Computed properties of InVSe2 (P-6m2)

The starting structure is a calculated one, made by putting other elements into a structure from the Materials Project or the Crystallography Open Database and relaxing it with the learned potential PET-OMat.

Structure relaxed by r2SCAN in our DFT code. Relaxed separately: the hybrid HSE06 (our DFT code) and PBEsol (our DFT code).

Computing times, on virtual CPUs of a shared AMD EPYC server
Method | k-points | One run
r2SCAN (our DFT code) | 12×12×4 | 40 s on 1 CPU
r2SCAN (VASP) | 12×12×4 | not given
PBEsol (our DFT code) | 12×12×4 | 24 s on 1 CPU
SCAN (VASP) | 12×12×4 | not given
OFR2 (VASP) | 12×12×4 | not given
HSE06 (our DFT code) | 10×10×3 | 54 s on 2 CPUs
PBEsol+DMFT (w2dynamics) | 12×12×4 | not given
One run is the wall time to compute the 4-atom cell from scratch, at fixed geometry with those k-points, plus any analysis of its bands, orbitals and charges, which differs between methods. DMFT's k-points and times are for primitive cells, which can have fewer atoms, and one run covers its bands and all the iterations of its loop.

HSE06 tends to make a metal's bands too wide and its moments too large, so a GGA is often nearer to measurement. The density of states is a broadened average over interpolated bands, and can be 20% or more from the value at the Fermi level itself. The k-mesh alone can make changes of about 3% in the density of states, so its trend here is hardly resolved.

Formation energy (eV/atom): r2SCAN gives −0.668, HSE06 gives −0.643, PBEsol gives −0.616
Volume per atom (Å³): r2SCAN gives 21.77, HSE06 gives 21.26, PBEsol gives 20.89
Bulk modulus (GPa): HSE06 gives 52, PBEsol gives 57
Density of states at E_F (states/eV per atom): r2SCAN gives 0.55, HSE06 gives 0.39, PBEsol gives 0.51

It has no band gap in r2SCAN, and the states at the Fermi level are mainly V d. It has none in HSE06 either. The hybrid MN12-SX in the program VASP has no result, as it failed a test of convergence. Dynamical mean-field theory (PBEsol+DMFT in w2dynamics; U = 4.9 eV and J = 0.64 eV on V d; a static U of 3 eV on Se p) describes the paramagnet at 600 K. Such results depend on U and J, and some true Mott insulators stay metals. The paramagnet is a Fermi liquid. It has a mass enhancement of 1.4 and no large unscreened d moment.

At 0 K, r2SCAN finds no imaginary vibration at the zone centre, though the machine-learned potential MACE-MPA-0 finds a vibration that is very soft or unstable.

data_InVSe2
_symmetry_space_group_name_H-M 'P-6m2'
_symmetry_Int_Tables_number 187
_cell_length_a 3.337
_cell_length_b 3.337
_cell_length_c 9.03
_cell_angle_alpha 90
_cell_angle_beta 90
_cell_angle_gamma 120
loop_
_atom_site_label
_atom_site_fract_x
_atom_site_fract_y
_atom_site_fract_z
V1 0 0 0.5
Se1 0.6667 0.3333 0.329
In1 0.6667 0.3333 0